VGa2O4 (Imma)

The starting structure is a calculated one from the Alexandria database (agm005920693).

Method
The geometry is from r2SCAN (VASP, 520 eV cutoff) under symmetry constraints. Single-point runs followed with N12 (VASP). Values from PBEsol (VASP) and the machine-learned potential CHGNet 0.3.0 follow a separate relaxation.

Computing times, on virtual CPUs of a shared AMD EPYC server
Method | k-points | One run
r2SCAN (VASP) | 8×8×8 | not given
PBEsol (VASP) | 8×8×8 | not given
N12 (VASP) | 8×8×8 | not given
HSE06 (VASP) | 4×4×4 | not given
CHGNet 0.3.0 | n/a | under 1 s on 1 CPU
PBEsol+DMFT (w2dynamics) | 8×8×8 | 16 min on 8 CPUs
One run is the wall time to compute the 14-atom cell from scratch, at fixed geometry with those k-points, plus any analysis of its bands, orbitals and charges, which differs between methods. DMFT's k-points and times are for primitive cells, which can have fewer atoms, and one run covers its bands and all the iterations of its loop.

N12 is a nonseparable gradient functional of the Minnesota family, fitted to molecules and solids. The density of states is a broadened average over interpolated bands, and can be 20% or more from the value at the Fermi level itself. The spins were started parallel, and another order may lie lower.

Structure
Orthorhombic, Imma (No. 74), with a = 5.862 Å, b = 6.001 Å, c = 8.441 Å
O 8h (0, 0.003, 0.236), 8i (0.233, 1/4, 0.000)
V 4c (1/4, 1/4, 1/4)
Ga 4a (0, 0, 0), 4e (0, 1/4, 0.631)

Properties
Formation energy (eV/atom): r2SCAN gives −2.149, PBEsol gives −1.898
Spin moment per atom (μB): r2SCAN gives 0.40, PBEsol gives 0.38, N12 gives 0.39
Volume per atom (Å³): r2SCAN gives 10.60, PBEsol gives 10.56, CHGNet 0.3.0 gives 11.06
Bulk modulus (GPa): CHGNet 0.3.0 gives 142
Density of states within 0.4 eV of E_F (states/eV per atom): r2SCAN gives 0.10, PBEsol gives 0.19, N12 gives 0.17

It has no band gap in r2SCAN. Dynamical mean-field theory (PBEsol+DMFT in w2dynamics; U = 5.8 eV and J = 0.64 eV on V d; a static U of 8 eV on O p) describes the paramagnet at 600 K. Such results depend on U and J, and a gap is typically 0.6 eV off. The paramagnet is an insulator, whose states are 90% V d just below the gap and 9% just above. It has a gap of about 0.3 eV and unscreened d moments of up to 2.9 μB.

Stability
At 0 K, CHGNet 0.3.0 finds no imaginary vibration at the zone centre.